Relaxed structures: Pt4GeSi3

One point defect at a time was put into Pt4GeSi3: Pt vacancy (site 3 of 4); C interstitial. The perfect cell has 32 atoms. Its lattice was held, and the atoms relaxed.

A neutral Pt vacancy (site 3 of 4) in Pt4GeSi3 (Pm), 32-atom cell, relaxed in PBEsol:
31
Lattice="-5.6193 0 5.9633 5.6378 0 5.9811 -5.6285 7.2456 -0.0089" pbc="T T T"
Pt -2.776 1.774 1.829
Pt -2.75 5.424 1.834
Ge -4.609 3.617 2.431
Ge 1.057 0 2.479
Si -1.01 1.858 3.51
Si -6.638 5.387 3.501
Pt -2.849 0 4.227
Pt 2.915 0 4.221
Pt -2.826 3.595 4.212
Pt -0.007 0 4.775
Pt -5.677 3.452 4.787
Pt -0.048 3.794 4.796
Si -3.849 1.787 5.464
Si 1.835 1.81 5.492
Si -3.794 5.435 5.483
Si 3.95 0 6.416
Si -1.761 0 6.457
Si -7.411 3.601 6.481
Si -1.782 3.644 6.49
Pt -5.652 1.731 7.045
Pt -0.009 1.83 6.972
Pt -5.638 5.415 6.963
Pt -0.024 5.515 7.054
Pt -2.741 1.821 7.807
Pt -2.766 5.471 7.801
Ge -4.6 3.629 8.403
Ge 0.852 0 8.679
Si -0.98 1.65 9.474
Si -6.609 5.595 9.465
Pt -2.817 3.651 10.184
Si -3.84 5.458 11.437

A neutral C interstitial in Pt4GeSi3 (Pm), 32-atom cell, relaxed in PBEsol:
33
Lattice="-5.6193 0 5.9633 5.6378 0 5.9811 -5.6285 7.2456 -0.0089" pbc="T T T"
Pt -2.824 1.747 1.663
Pt -2.824 5.606 1.667
Ge 0.981 0.047 2.476
Ge -4.644 3.676 2.609
Si -0.976 1.799 3.446
Pt -2.378 3.669 3.563
Si -6.694 5.523 3.558
Pt -2.864 0.285 4.221
Pt -2.861 7.084 4.217
Pt -5.875 3.673 4.84
Pt 0.07 3.675 4.806
Pt -0.058 0.078 4.852
Si 1.765 1.795 5.435
Si -3.91 2.094 5.502
C -2.981 3.687 5.531
Si -3.91 5.278 5.506
Si -1.858 0.179 6.439
Si -1.857 7.176 6.439
Si -7.554 3.677 6.515
Si -1.617 3.679 6.711
Pt -5.684 1.845 7.062
Pt -0.046 1.882 7.089
Pt -5.687 5.506 7.063
Pt -0.045 5.47 7.09
Pt -2.777 1.795 7.959
Pt -2.777 5.568 7.964
Ge -4.601 3.678 8.393
Ge 0.987 0.062 8.451
Si -6.602 5.548 9.41
Si -1.06 1.826 9.541
Pt -2.878 3.683 10.185
Pt -0.05 0.02 10.824
Si -3.853 5.565 11.399
